Crystal record: Gd3Pt6Ga2 (Im-3m)

The starting structure is that of Sm3Ni6Ga2 (Im-3m), with Sm replaced by Gd, and Ni replaced by Pt.

Method
VASP relaxed the atoms and the lattice in PBE+U, with PBE PAW potentials (Ga_d, Gd, Pt), a 520 eV cutoff, Gaussian smearing of 0.1 eV, U = 6 eV on Gd f and 4×4×4 k-points along the computed cell's own vectors. The spins are collinear and spin–orbit coupling is left out, so no moment has an orbital part. An atom's moment is the part within a sphere round it, so the atoms' moments needn't add up to the cell's. In a test, a search of spin orders like the one below ended with antiparallel spins for three in four known antiferromagnets, and with parallel ones for seven in eight ferromagnets.

Computing times, on virtual CPUs of a shared server
Method | k-points | Work | Runs | Total CPU time
PBE+U (VASP) | 4×4×4 | 1 cell of 22 atoms, relaxed | 4 | 14 h
A total includes any relaxation, mostly from another method's geometry, and further runs for band edges, spin states, other properties or references, whose cells and meshes can differ.

The PBE+U formation energy is against the pure elements, each relaxed by the same method, and has no fitted corrections. In a test on known compounds, such values lay typically 0.05 eV per atom from measured enthalpies, and over 0.18 in one case of ten. It doesn't show whether the crystal is stable against other compounds.

Results
Property | Method and value
Net spin moment of the 22-atom cell | PBE+U gives 44.34 μB
Formation energy | PBE+U gives −0.974 eV/atom
Volume | PBE+U gives 19.97 Å³ per atom

In PBE+U the state given has parallel spins, and no gap or one of under 0.1 eV. Its spins started with sizes of 7 μB on Gd. The crystal was first relaxed from a start with parallel spins, and two other patterns of signs were then tried at that geometry. The first state is the one given. The nearest other had antiparallel spins that don't cancel, with a net moment of 29.52 μB for this cell, and lay 8 meV per atom of Gd above it. So small a difference leaves the true order open. The relaxation kept the symmetry of the atoms and their starting spins. Any distortions of under 0.02 Å were then averaged out.

Structure
The crystal is cubic (Im-3m). Its 22-atom cell in JSON:
{"lattice_angstrom": [[-4.7887, 4.7887, 4.7887], [4.7887, -4.7887, 4.7887], [4.7887, 4.7887, -4.7887]], "species": ["Ga", "Ga", "Ga", "Ga", "Gd", "Gd", "Gd", "Gd", "Gd", "Gd", "Pt", "Pt", "Pt", "Pt", "Pt", "Pt", "Pt", "Pt", "Pt", "Pt", "Pt", "Pt"], "fractional": [[0.5, 0.5, 0.5], [0.0, 0.0, 0.5], [0.5, 0.0, 0.0], [0.0, 0.5, 0.0], [0.2989, 0.2989, 0.0], [0.0, 0.2989, 0.2989], [0.0, 0.7011, 0.7011], [0.7011, 0.0, 0.7011], [0.2989, 0.0, 0.2989], [0.7011, 0.7011, 0.0], [0.6769, 0.6769, 0.3538], [0.0, 0.3231, 0.6769], [0.3538, 0.6769, 0.6769], [0.6769, 0.3538, 0.6769], [0.3231, 0.0, 0.6769], [0.6769, 0.3231, 0.0], [0.3231, 0.6769, 0.0], [0.3231, 0.6462, 0.3231], [0.0, 0.6769, 0.3231], [0.6769, 0.0, 0.3231], [0.6462, 0.3231, 0.3231], [0.3231, 0.3231, 0.6462]]}

Spin moments in μB, in the same order of atoms:
PBE+U: 0.02 0.02 0.02 0.02 6.95 6.95 6.95 6.95 6.95 6.95 −0.01 −0.01 −0.01 −0.01 −0.01 −0.01 −0.01 −0.01 −0.01 −0.01 −0.01 −0.01